Relaxed structures: CaIn5O8

One point defect at a time was put into CaIn5O8: O vacancy (next to 1 Ca and 3 In); Ca vacancy. The perfect cell has 56 atoms. Its lattice was held, and the atoms relaxed.

CaIn5O8 (F-43m), relaxed in r2SCAN:
{"group": "F-43m", "cell": {"a": 9.276}, "sites": [["Ca", "4a", 0, 0, 0], ["In", "4d", 0.25, 0.25, 0.75], ["In", "16e", 0.1262, 0.1262, 0.3738], ["O", "16e", 0.1139, 0.1139, 0.6139], ["O", "16e", 0.1392, 0.1392, 0.1392]]}

CaIn5O8 (F-43m), relaxed in r2SCAN+D3(BJ)-ATM:
{"group": "F-43m", "cell": {"a": 9.255}, "sites": [["Ca", "4a", 0, 0, 0], ["In", "4d", 0.25, 0.25, 0.75], ["In", "16e", 0.1261, 0.1261, 0.3739], ["O", "16e", 0.114, 0.114, 0.614], ["O", "16e", 0.1391, 0.1391, 0.1391]]}

A neutral O vacancy (next to 1 Ca and 3 In) in CaIn5O8 (F-43m), 56-atom cell, relaxed in r2SCAN:
{"group": "R3m", "cell": {"a": 13.118, "c": 16.066}, "sites": [["Ca", "3a", 0, 0, 0.9967], ["Ca", "9b", 0.0002, 0.5001, 0.9993], ["In", "3a", 0, 0, 0.2494], ["In", "3a", 0, 0, 0.625], ["In", "9b", 0.0009, 0.5005, 0.2519], ["In", "9b", 0.0794, 0.1588, 0.7947], ["In", "9b", 0.1667, 0.3333, 0.9593], ["In", "9b", 0.1687, 0.0843, 0.4575], ["In", "18c", 0.001, 0.2506, 0.1243], ["O", "3a", 0, 0, 0.3832], ["O", "9b", 0.0009, 0.5005, 0.86], ["O", "9b", 0.0039, 0.502, 0.3888], ["O", "9b", 0.0758, 0.1517, 0.5361], ["O", "9b", 0.0917, 0.1833, 0.0461], ["O", "9b", 0.1481, 0.0741, 0.7099], ["O", "9b", 0.1777, 0.0889, 0.2054], ["O", "18c", 0.0147, 0.2604, 0.8727], ["O", "18c", 0.0932, 0.4073, 0.0459]]}

A neutral O vacancy (next to 1 Ca and 3 In) in CaIn5O8 (F-43m), 56-atom cell, relaxed in PBEsol:
{"group": "R3m", "cell": {"a": 13.106, "c": 16.051}, "sites": [["Ca", "3a", 0, 0, 0.9968], ["Ca", "9b", 0.0005, 0.5002, 0.9993], ["In", "3a", 0, 0, 0.2492], ["In", "3a", 0, 0, 0.6248], ["In", "9b", 0.0006, 0.5003, 0.6261], ["In", "9b", 0.0011, 0.5005, 0.2521], ["In", "9b", 0.0794, 0.1588, 0.7942], ["In", "9b", 0.1688, 0.0844, 0.4573], ["In", "18c", 0.0011, 0.2507, 0.1244], ["O", "3a", 0, 0, 0.3834], ["O", "9b", 0.0007, 0.5004, 0.8605], ["O", "9b", 0.0041, 0.502, 0.3886], ["O", "9b", 0.0761, 0.1522, 0.5362], ["O", "9b", 0.0912, 0.1824, 0.0462], ["O", "9b", 0.1488, 0.0744, 0.7095], ["O", "9b", 0.1786, 0.0893, 0.2055], ["O", "18c", 0.0138, 0.2592, 0.8728], ["O", "18c", 0.0927, 0.4072, 0.0458]]}

A neutral O vacancy (next to 1 Ca and 3 In) in CaIn5O8 (F-43m), 56-atom cell, relaxed in r2SCAN+D3(BJ)-ATM:
{"group": "R3m", "cell": {"a": 13.089, "c": 16.031}, "sites": [["Ca", "3a", 0, 0, 0.9959], ["Ca", "9b", 0.0002, 0.5001, 0.9993], ["In", "3a", 0, 0, 0.2493], ["In", "3a", 0, 0, 0.625], ["In", "9b", 0, 0.5, 0.626], ["In", "9b", 0.001, 0.5005, 0.252], ["In", "9b", 0.0793, 0.1585, 0.795], ["In", "9b", 0.1687, 0.0843, 0.4575], ["In", "18c", 0.0009, 0.2506, 0.1242], ["O", "3a", 0, 0, 0.3832], ["O", "9b", 0.001, 0.5005, 0.86], ["O", "9b", 0.0042, 0.5021, 0.3888], ["O", "9b", 0.0759, 0.1518, 0.5362], ["O", "9b", 0.0915, 0.183, 0.046], ["O", "9b", 0.1483, 0.0741, 0.7099], ["O", "9b", 0.1777, 0.0889, 0.2054], ["O", "18c", 0.0145, 0.2604, 0.8728], ["O", "18c", 0.0932, 0.4074, 0.0459]]}

A neutral Ca vacancy in CaIn5O8 (F-43m), 56-atom cell, relaxed in r2SCAN:
{"group": "P-43m", "cell": {"a": 9.276}, "sites": [["Ca", "3c", 0, 0.5, 0.5], ["In", "4e", 0.2471, 0.2471, 0.7529], ["In", "4e", 0.3733, 0.3733, 0.3733], ["In", "12i", 0.1257, 0.1257, 0.3695], ["O", "4e", 0.1431, 0.1431, 0.1431], ["O", "4e", 0.3839, 0.3839, 0.6161], ["O", "12i", 0.1164, 0.1164, 0.6121], ["O", "12i", 0.1399, 0.3626, 0.3626]]}

A neutral Ca vacancy in CaIn5O8 (F-43m), 56-atom cell, relaxed in PBEsol:
{"group": "P-43m", "cell": {"a": 9.267}, "sites": [["Ca", "3c", 0, 0.5, 0.5], ["In", "4e", 0.2473, 0.2473, 0.7527], ["In", "4e", 0.3733, 0.3733, 0.3733], ["In", "12i", 0.1259, 0.1259, 0.3695], ["O", "4e", 0.1425, 0.1425, 0.1425], ["O", "4e", 0.3839, 0.3839, 0.6161], ["O", "12i", 0.1164, 0.1164, 0.6122], ["O", "12i", 0.1395, 0.3632, 0.3632]]}

A neutral Ca vacancy in CaIn5O8 (F-43m), 56-atom cell, relaxed in r2SCAN+D3(BJ)-ATM:
{"group": "P-43m", "cell": {"a": 9.255}, "sites": [["Ca", "3c", 0, 0.5, 0.5], ["In", "4e", 0.2471, 0.2471, 0.7529], ["In", "4e", 0.3733, 0.3733, 0.3733], ["In", "12i", 0.1256, 0.1256, 0.3693], ["O", "4e", 0.1425, 0.1425, 0.1425], ["O", "4e", 0.3839, 0.3839, 0.6161], ["O", "12i", 0.1165, 0.1165, 0.612], ["O", "12i", 0.1397, 0.3626, 0.3626]]}
